Ag3Se2 (P-421m)

Ag3Se2 was derived from Cu3Se2 (P-421m) by replacing Cu by Ag.

Structure relaxed by r2SCAN in the program VASP. Relaxed separately: PBEsol (VASP) and the machine-learned potential PET-OMat-S.

Computing times, on virtual CPUs of a shared server
Method | k-points | One run
r2SCAN (VASP) | 5×5×7 | not given
r2SCAN (GPAW) | 5×5×7 | 2.8 min on 8 CPUs
PBEsol (VASP) | 5×5×7 | not given
LAK (VASP) | 5×5×7 | not given
PET-OMat-S | n/a | under 1 s on 1 CPU
One run is the wall time to compute the 10-atom cell from scratch, at fixed geometry with those k-points, plus any analysis of its bands, orbitals and charges, which differs between methods.

The density of states is a broadened average over interpolated bands, and can be 20% or more from the value at the Fermi level itself.

Method | Formation energy (eV/atom) | Volume per atom (Å³) | Bulk modulus (GPa) | Density of states at E_F (states/eV per atom)
r2SCAN | −0.074 | 23.04 | n/a | 0.87
PBEsol | −0.010 | 22.06 | n/a | 0.85
PET-OMat-S | −0.053 | 23.72 | 53 | n/a

It has no band gap in r2SCAN, and the states at the Fermi level are mainly Se p and Ag d.

At 0 K, PET-OMat-S finds no imaginary vibration in a supercell of 80 atoms.

data_Ag3Se2
_symmetry_space_group_name_H-M 'P-421m'
_symmetry_Int_Tables_number 113
_cell_length_a 6.975
_cell_length_b 6.975
_cell_length_c 4.735
_cell_angle_alpha 90
_cell_angle_beta 90
_cell_angle_gamma 90
loop_
_atom_site_label
_atom_site_fract_x
_atom_site_fract_y
_atom_site_fract_z
Ag1 0 0 0
Ag2 0.1491 0.6491 0.2567
Se1 0.2293 0.2707 0.2538